Crystal record: MoCoCu2 (P4mm)

This crystal was derived from TiCoCu2 (P4mm; itself made from TiCu by substitution) by replacing Ti by Mo.

Structure relaxed by PBEsol in a DFT program. Relaxed separately: the machine-learned potential MACE-MPA-0.

Computing times, on virtual CPUs of a shared Intel Xeon (Granite Rapids) server
Method | k-points | One run
PBEsol | 13×13×7 | 50 s on 1 CPU
r2SCAN | 13×13×7 | 69 s on 1 CPU
MACE-MPA-0 | n/a | under 1 s on 1 CPU
One run is the wall time to compute the 4-atom cell from scratch, at fixed geometry with those k-points, plus any analysis of its bands, orbitals and charges, which differs between methods.

The cell's proportions changed by 50% as it relaxed. The properties listed below are for a state with no moment on Co. The plasma energy is the unscreened one, from the bands' slopes on the Fermi surface, which was sampled on a fine grid of its own, and not on the k-mesh. It is not the plasmon's energy, which is shifted by transitions between bands. Among metals that have been measured, Drude fits to optical data mostly come within 10% of such values for simple and noble metals. They are up to about 40% lower for transition metals and their compounds, and lower still for strongly correlated ones. The mean over directions is a root mean square, and can be far from the value in any one direction: here the values in the basal plane and along c differ by a factor of up to 1.6. The product ρλ of resistivity and mean free path follows from the Fermi surface alone, which was sampled on a fine grid of its own, and not on the k-mesh. It assumes one mean free path λ for all electrons, and gives neither ρ nor λ by itself. The smaller it is, the less resistivity a thin film's or wire's surfaces add. As a guide to real films it is rough: among metals that have been measured, fits to resistivity against thickness match it for some, and are larger for most, at times tenfold. The mean over directions is a harmonic one, and can be far from the value in any one direction: here the values in the basal plane and along c differ by a factor of up to 2.5.

The crystal is tetragonal (P4mm). Its primitive cell in JSON:
{"lattice_angstrom": [[2.647, 0.0, 0.0], [0.0, 2.647, 0.0], [0.0, 0.0, 6.8722]], "species": ["Mo", "Co", "Cu", "Cu"], "fractional": [[0.5, 0.5, 0.6086], [0.0, 0.0, 0.3671], [0.0, 0.0, 0.8937], [0.5, 0.5, 0.1305]]}

Method | Formation energy (eV/atom) | Volume per atom (Å³) | Drude plasma energy (mean over directions), in eV | Resistivity times mean free path, ρλ (mean over directions), in 10⁻¹⁶ Ω m²
PBEsol | 0.143 | 12.04 | 4.99 | 9.9
MACE-MPA-0 | 0.136 | 12.73 | n/a | n/a

It has no band gap in PBEsol, and the states at the Fermi level are mainly Co d and Mo d. The force field EAM has no result, as it relaxes the crystal to another structure.

At 0 K, PBEsol finds no imaginary vibration in a supercell of 128 atoms. In PBEsol it is unstable against its elements.